Relaxed structures: CaMn2Bi2

In CaMn2Bi2, one Mn atom in 12 was replaced by Fe, Ga or Ag. All runs used one cell of 30 atoms, in which the atoms and the lattice relaxed.

CaMn2Bi2 (P-3m1), spin-polarized, relaxed in r2SCAN:
{"group": "P-3m1", "cell": {"a": 4.625, "c": 7.609}, "sites": [["Bi", "2d", "1/3", "2/3", 0.7508], ["Ca", "1a", 0, 0, 0], ["Mn", "2d", "1/3", "2/3", 0.3832]]}

CaMn2Bi2 (P-3m1), spin-polarized, relaxed in PBEsol:
{"group": "P-3m1", "cell": {"a": 4.46, "c": 7.566}, "sites": [["Bi", "2d", "1/3", "2/3", 0.7482], ["Ca", "1a", 0, 0, 0], ["Mn", "2d", "1/3", "2/3", 0.3939]]}

CaMn2Bi2 (P-3m1), spin-polarized, relaxed in r2SCAN+rVV10:
{"group": "P-3m1", "cell": {"a": 4.596, "c": 7.561}, "sites": [["Bi", "2d", "1/3", "2/3", 0.7519], ["Ca", "1a", 0, 0, 0], ["Mn", "2d", "1/3", "2/3", 0.3834]]}

CaMn2Bi2 (P-3m1), spin-polarized, relaxed in HSE06:
{"group": "P-3m1", "cell": {"a": 4.678, "c": 7.629}, "sites": [["Bi", "2d", "1/3", "2/3", 0.7538], ["Ca", "1a", 0, 0, 0], ["Mn", "2d", "1/3", "2/3", 0.3791]]}

CaMn2Bi2 (P-3m1), spin-polarized, relaxed in LC-ωPBE:
{"group": "P-3m1", "cell": {"a": 4.617, "c": 7.566}, "sites": [["Bi", "2d", "1/3", "2/3", 0.7519], ["Ca", "1a", 0, 0, 0], ["Mn", "2d", "1/3", "2/3", 0.3786]]}

Fe substituting for Mn in CaMn2Bi2 (P-3m1), 1 in 12, spin-polarized, relaxed in r2SCAN:
{"group": "P31m", "cell": {"a": 7.974, "c": 15.259}, "sites": [["Bi", "1a", 0, 0, 0.3756], ["Bi", "1a", 0, 0, 0.8762], ["Bi", "2b", "1/3", "2/3", 0.3733], ["Bi", "2b", "1/3", "2/3", 0.8754], ["Bi", "3c", 0, 0.328, 0.1248], ["Bi", "3c", 0, 0.3328, 0.6247], ["Ca", "3c", 0, 0.665, 0.5004], ["Ca", "3c", 0, 0.6651, 0.0017], ["Fe", "1a", 0, 0, 0.1954], ["Mn", "1a", 0, 0, 0.693], ["Mn", "2b", "1/3", "2/3", 0.1895], ["Mn", "2b", "1/3", "2/3", 0.6923], ["Mn", "3c", 0, 0.3293, 0.3065], ["Mn", "3c", 0, 0.3329, 0.8082]]}

Fe substituting for Mn in CaMn2Bi2 (P-3m1), 1 in 12, spin-polarized, relaxed in PBEsol:
{"group": "P31m", "cell": {"a": 7.694, "c": 15.142}, "sites": [["Bi", "1a", 0, 0, 0.3704], ["Bi", "1a", 0, 0, 0.876], ["Bi", "2b", "1/3", "2/3", 0.3734], ["Bi", "2b", "1/3", "2/3", 0.8734], ["Bi", "3c", 0, 0.3264, 0.127], ["Bi", "3c", 0, 0.3322, 0.6256], ["Ca", "3c", 0, 0.6623, 0.0016], ["Ca", "3c", 0, 0.6657, 0.5], ["Fe", "1a", 0, 0, 0.1972], ["Mn", "1a", 0, 0, 0.6989], ["Mn", "2b", "1/3", "2/3", 0.196], ["Mn", "2b", "1/3", "2/3", 0.6967], ["Mn", "3c", 0, 0.3318, 0.8026], ["Mn", "3c", 0, 0.3329, 0.3026]]}

Fe substituting for Mn in CaMn2Bi2 (P-3m1), 1 in 12, spin-polarized, relaxed in r2SCAN+rVV10:
{"group": "P31m", "cell": {"a": 7.923, "c": 15.166}, "sites": [["Bi", "1a", 0, 0, 0.3764], ["Bi", "1a", 0, 0, 0.8767], ["Bi", "2b", "1/3", "2/3", 0.3737], ["Bi", "2b", "1/3", "2/3", 0.8758], ["Bi", "3c", 0, 0.328, 0.1243], ["Bi", "3c", 0, 0.3327, 0.6242], ["Ca", "3c", 0, 0.6649, 0.5003], ["Ca", "3c", 0, 0.665, 0.0017], ["Fe", "1a", 0, 0, 0.1957], ["Mn", "1a", 0, 0, 0.6932], ["Mn", "2b", "1/3", "2/3", 0.1896], ["Mn", "2b", "1/3", "2/3", 0.6925], ["Mn", "3c", 0, 0.3291, 0.3064], ["Mn", "3c", 0, 0.3329, 0.808]]}

Ga substituting for Mn in CaMn2Bi2 (P-3m1), 1 in 12, spin-polarized, relaxed in r2SCAN:
{"group": "P31m", "cell": {"a": 8.036, "c": 15.193}, "sites": [["Bi", "1a", 0, 0, 0.3757], ["Bi", "1a", 0, 0, 0.8739], ["Bi", "2b", "1/3", "2/3", 0.3767], ["Bi", "2b", "1/3", "2/3", 0.876], ["Bi", "3c", 0, 0.3342, 0.6245], ["Bi", "3c", 0, 0.3419, 0.1247], ["Ca", "3c", 0, 0.6674, 0.5], ["Ca", "3c", 0, 0.6717, 0.9992], ["Ga", "1a", 0, 0, 0.1855], ["Mn", "1a", 0, 0, 0.6893], ["Mn", "2b", "1/3", "2/3", 0.1919], ["Mn", "2b", "1/3", "2/3", 0.6916], ["Mn", "3c", 0, 0.3347, 0.8086], ["Mn", "3c", 0, 0.3375, 0.3106]]}

Ga substituting for Mn in CaMn2Bi2 (P-3m1), 1 in 12, spin-polarized, relaxed in PBEsol:
{"group": "P31m", "cell": {"a": 7.781, "c": 15.032}, "sites": [["Bi", "1a", 0, 0, 0.3712], ["Bi", "1a", 0, 0, 0.8708], ["Bi", "2b", "1/3", "2/3", 0.3776], ["Bi", "2b", "1/3", "2/3", 0.8753], ["Bi", "3c", 0, 0.3361, 0.6256], ["Bi", "3c", 0, 0.3486, 0.1263], ["Ca", "3c", 0, 0.6706, 0.5001], ["Ca", "3c", 0, 0.6746, 0.9985], ["Ga", "1a", 0, 0, 0.1837], ["Mn", "1a", 0, 0, 0.6919], ["Mn", "2b", "1/3", "2/3", 0.199], ["Mn", "2b", "1/3", "2/3", 0.6967], ["Mn", "3c", 0, 0.336, 0.804], ["Mn", "3c", 0, 0.3432, 0.3072]]}

Ga substituting for Mn in CaMn2Bi2 (P-3m1), 1 in 12, spin-polarized, relaxed in r2SCAN+rVV10:
{"group": "P31m", "cell": {"a": 7.986, "c": 15.094}, "sites": [["Bi", "1a", 0, 0, 0.3758], ["Bi", "1a", 0, 0, 0.8741], ["Bi", "2b", "1/3", "2/3", 0.3774], ["Bi", "2b", "1/3", "2/3", 0.8768], ["Bi", "3c", 0, 0.3345, 0.624], ["Bi", "3c", 0, 0.3422, 0.1242], ["Ca", "3c", 0, 0.6677, 0.4998], ["Ca", "3c", 0, 0.6723, 0.9995], ["Ga", "1a", 0, 0, 0.1852], ["Mn", "1a", 0, 0, 0.689], ["Mn", "2b", "1/3", "2/3", 0.1922], ["Mn", "2b", "1/3", "2/3", 0.692], ["Mn", "3c", 0, 0.335, 0.8085], ["Mn", "3c", 0, 0.3378, 0.3104]]}

Ga substituting for Mn in CaMn2Bi2 (P-3m1), 1 in 12, spin-polarized, relaxed in HSE06:
{"group": "P31m", "cell": {"a": 8.117, "c": 15.247}, "sites": [["Bi", "1a", 0, 0, 0.3776], ["Bi", "1a", 0, 0, 0.8752], ["Bi", "2b", "1/3", "2/3", 0.378], ["Bi", "2b", "1/3", "2/3", 0.8774], ["Bi", "3c", 0, 0.3342, 0.623], ["Bi", "3c", 0, 0.3392, 0.123], ["Ca", "3c", 0, 0.6669, 0.5], ["Ca", "3c", 0, 0.6716, 0.9992], ["Ga", "1a", 0, 0, 0.1859], ["Mn", "1a", 0, 0, 0.6873], ["Mn", "2b", "1/3", "2/3", 0.1901], ["Mn", "2b", "1/3", "2/3", 0.6898], ["Mn", "3c", 0, 0.3347, 0.8105], ["Mn", "3c", 0, 0.336, 0.312]]}

Ga substituting for Mn in CaMn2Bi2 (P-3m1), 1 in 12, spin-polarized, relaxed in LC-ωPBE:
{"group": "P31m", "cell": {"a": 8.01, "c": 15.131}, "sites": [["Bi", "1a", 0, 0, 0.3764], ["Bi", "1a", 0, 0, 0.875], ["Bi", "2b", "1/3", "2/3", 0.3768], ["Bi", "2b", "1/3", "2/3", 0.8762], ["Bi", "3c", 0, 0.3338, 0.6242], ["Bi", "3c", 0, 0.3396, 0.1239], ["Ca", "3c", 0, 0.6667, 0.5001], ["Ca", "3c", 0, 0.6709, 0.9992], ["Ga", "1a", 0, 0, 0.1863], ["Mn", "1a", 0, 0, 0.6881], ["Mn", "2b", "1/3", "2/3", 0.1898], ["Mn", "2b", "1/3", "2/3", 0.6894], ["Mn", "3c", 0, 0.3342, 0.8107], ["Mn", "3c", 0, 0.3354, 0.3117]]}

Ag substituting for Mn in CaMn2Bi2 (P-3m1), 1 in 12, spin-polarized, relaxed in r2SCAN:
{"group": "P31m", "cell": {"a": 7.975, "c": 15.339}, "sites": [["Ag", "1a", 0, 0, 0.1915], ["Bi", "1a", 0, 0, 0.3811], ["Bi", "1a", 0, 0, 0.8731], ["Bi", "2b", "1/3", "2/3", 0.3736], ["Bi", "2b", "1/3", "2/3", 0.876], ["Bi", "3c", 0, 0.3343, 0.6253], ["Bi", "3c", 0, 0.3417, 0.1238], ["Ca", "3c", 0, 0.666, 0.4992], ["Ca", "3c", 0, 0.6737, 0.0022], ["Mn", "1a", 0, 0, 0.6905], ["Mn", "2b", "1/3", "2/3", 0.1907], ["Mn", "2b", "1/3", "2/3", 0.6933], ["Mn", "3c", 0, 0.3282, 0.307], ["Mn", "3c", 0, 0.3352, 0.808]]}

Ag substituting for Mn in CaMn2Bi2 (P-3m1), 1 in 12, spin-polarized, relaxed in PBEsol:
{"group": "P31m", "cell": {"a": 7.721, "c": 15.202}, "sites": [["Ag", "1a", 0, 0, 0.1886], ["Bi", "1a", 0, 0, 0.3754], ["Bi", "1a", 0, 0, 0.8701], ["Bi", "2b", "1/3", "2/3", 0.3742], ["Bi", "2b", "1/3", "2/3", 0.8757], ["Bi", "3c", 0, 0.3363, 0.6266], ["Bi", "3c", 0, 0.3481, 0.1253], ["Ca", "3c", 0, 0.6694, 0.5], ["Ca", "3c", 0, 0.6772, 0.0018], ["Mn", "1a", 0, 0, 0.6938], ["Mn", "2b", "1/3", "2/3", 0.1974], ["Mn", "2b", "1/3", "2/3", 0.6991], ["Mn", "3c", 0, 0.3345, 0.303], ["Mn", "3c", 0, 0.3367, 0.8031]]}

Ag substituting for Mn in CaMn2Bi2 (P-3m1), 1 in 12, spin-polarized, relaxed in r2SCAN+rVV10:
{"group": "P31m", "cell": {"a": 7.925, "c": 15.245}, "sites": [["Ag", "1a", 0, 0, 0.1918], ["Bi", "1a", 0, 0, 0.3815], ["Bi", "1a", 0, 0, 0.8738], ["Bi", "2b", "1/3", "2/3", 0.374], ["Bi", "2b", "1/3", "2/3", 0.8765], ["Bi", "3c", 0, 0.3343, 0.6248], ["Bi", "3c", 0, 0.3414, 0.1234], ["Ca", "3c", 0, 0.6657, 0.4991], ["Ca", "3c", 0, 0.6736, 0.0021], ["Mn", "1a", 0, 0, 0.691], ["Mn", "2b", "1/3", "2/3", 0.1909], ["Mn", "2b", "1/3", "2/3", 0.6935], ["Mn", "3c", 0, 0.3283, 0.3069], ["Mn", "3c", 0, 0.335, 0.8078]]}
